Relaxed structures: HfSSe

Hydrostatic pressure was applied to HfSSe. The atoms and the lattice relaxed at each pressure.

HfSSe (C2/m), relaxed in PBE+D3(BJ) (VASP):
{"group": "C2/m", "cell": {"a": 13.435, "b": 3.656, "c": 6.321, "beta": 117.15}, "sites": [["Hf", "2a", 0, 0, 0], ["Hf", "2d", 0, 0.5, 0.5], ["S", "4i", 0.1189, 0, 0.7828], ["Se", "4i", 0.1354, 0.5, 0.2968]]}

HfSSe (C2/m), relaxed in r2SCAN+rVV10 (VASP):
{"group": "C2/m", "cell": {"a": 13.683, "b": 3.686, "c": 6.376, "beta": 116.87}, "sites": [["Hf", "2a", 0, 0, 0], ["Hf", "2d", 0, 0.5, 0.5], ["S", "4i", 0.1146, 0, 0.7787], ["Se", "4i", 0.1306, 0.5, 0.2922]]}

HfSSe (C2/m), relaxed in rev-vdW-DF2 (CP2K):
{"group": "C2/m", "cell": {"a": 13.629, "b": 3.684, "c": 6.369, "beta": 116.71}, "sites": [["Hf", "2a", 0, 0, 0], ["Hf", "2d", 0, 0.5, 0.5], ["S", "4i", 0.1162, 0, 0.7793], ["Se", "4i", 0.133, 0.5, 0.2933]]}

HfSSe (C2/m), at 1.5 GPa, relaxed in PBE+D3(BJ) (VASP):
{"group": "C2/m", "cell": {"a": 13.166, "b": 3.629, "c": 6.274, "beta": 117.61}, "sites": [["Hf", "2a", 0, 0, 0], ["Hf", "2d", 0, 0.5, 0.5], ["S", "4i", 0.1226, 0, 0.7867], ["Se", "4i", 0.1388, 0.5, 0.3004]]}

HfSSe (C2/m), at 1.5 GPa, relaxed in r2SCAN+rVV10 (VASP):
{"group": "C2/m", "cell": {"a": 13.362, "b": 3.661, "c": 6.334, "beta": 117.47}, "sites": [["Hf", "2a", 0, 0, 0], ["Hf", "2d", 0, 0.5, 0.5], ["S", "4i", 0.1186, 0, 0.7831], ["Se", "4i", 0.1344, 0.5, 0.2962]]}

HfSSe (C2/m), at 1.5 GPa, relaxed in rev-vdW-DF2 (CP2K):
{"group": "C2/m", "cell": {"a": 13.332, "b": 3.658, "c": 6.324, "beta": 117.32}, "sites": [["Hf", "2a", 0, 0, 0], ["Hf", "2d", 0, 0.5, 0.5], ["S", "4i", 0.1202, 0, 0.7839], ["Se", "4i", 0.1366, 0.5, 0.2974]]}

HfSSe (C2/m), at 3 GPa, relaxed in PBE+D3(BJ) (VASP):
{"group": "C2/m", "cell": {"a": 12.983, "b": 3.605, "c": 6.232, "beta": 117.87}, "sites": [["Hf", "2a", 0, 0, 0], ["Hf", "2d", 0, 0.5, 0.5], ["S", "4i", 0.1253, 0, 0.7896], ["Se", "4i", 0.1412, 0.5, 0.3028]]}

HfSSe (C2/m), at 3 GPa, relaxed in r2SCAN+rVV10 (VASP):
{"group": "C2/m", "cell": {"a": 13.154, "b": 3.639, "c": 6.295, "beta": 117.82}, "sites": [["Hf", "2a", 0, 0, 0], ["Hf", "2d", 0, 0.5, 0.5], ["S", "4i", 0.1215, 0, 0.7861], ["Se", "4i", 0.1369, 0.5, 0.2989]]}

HfSSe (C2/m), at 3 GPa, relaxed in rev-vdW-DF2 (CP2K):
{"group": "C2/m", "cell": {"a": 13.135, "b": 3.634, "c": 6.283, "beta": 117.69}, "sites": [["Hf", "2a", 0, 0, 0], ["Hf", "2d", 0, 0.5, 0.5], ["S", "4i", 0.1231, 0, 0.7872], ["Se", "4i", 0.1391, 0.5, 0.3003]]}

HfSSe (C2/m), at 4.5 GPa, relaxed in PBE+D3(BJ) (VASP):
{"group": "C2/m", "cell": {"a": 12.838, "b": 3.58, "c": 6.192, "beta": 118.06}, "sites": [["Hf", "2a", 0, 0, 0], ["Hf", "2d", 0, 0.5, 0.5], ["S", "4i", 0.1276, 0, 0.7922], ["Se", "4i", 0.1432, 0.5, 0.3049]]}

HfSSe (C2/m), at 4.5 GPa, relaxed in r2SCAN+rVV10 (VASP):
{"group": "C2/m", "cell": {"a": 12.999, "b": 3.619, "c": 6.26, "beta": 118.06}, "sites": [["Hf", "2a", 0, 0, 0], ["Hf", "2d", 0, 0.5, 0.5], ["S", "4i", 0.1237, 0, 0.7885], ["Se", "4i", 0.1389, 0.5, 0.3009]]}

HfSSe (C2/m), at 4.5 GPa, relaxed in rev-vdW-DF2 (CP2K):
{"group": "C2/m", "cell": {"a": 12.986, "b": 3.612, "c": 6.245, "beta": 117.92}, "sites": [["Hf", "2a", 0, 0, 0], ["Hf", "2d", 0, 0.5, 0.5], ["S", "4i", 0.1253, 0, 0.7897], ["Se", "4i", 0.141, 0.5, 0.3023]]}

HfSSe (C2/m), at 6 GPa, relaxed in PBE+D3(BJ) (VASP):
{"group": "C2/m", "cell": {"a": 12.727, "b": 3.559, "c": 6.155, "beta": 118.18}, "sites": [["Hf", "2a", 0, 0, 0], ["Hf", "2d", 0, 0.5, 0.5], ["S", "4i", 0.1295, 0, 0.7941], ["Se", "4i", 0.1446, 0.5, 0.3064]]}

HfSSe (C2/m), at 6 GPa, relaxed in r2SCAN+rVV10 (VASP):
{"group": "C2/m", "cell": {"a": 12.874, "b": 3.6, "c": 6.226, "beta": 118.23}, "sites": [["Hf", "2a", 0, 0, 0], ["Hf", "2d", 0, 0.5, 0.5], ["S", "4i", 0.1256, 0, 0.7905], ["Se", "4i", 0.1404, 0.5, 0.3026]]}

HfSSe (C2/m), at 6 GPa, relaxed in rev-vdW-DF2 (CP2K):
{"group": "C2/m", "cell": {"a": 12.863, "b": 3.591, "c": 6.209, "beta": 118.08}, "sites": [["Hf", "2a", 0, 0, 0], ["Hf", "2d", 0, 0.5, 0.5], ["S", "4i", 0.1272, 0, 0.7918], ["Se", "4i", 0.1426, 0.5, 0.304]]}
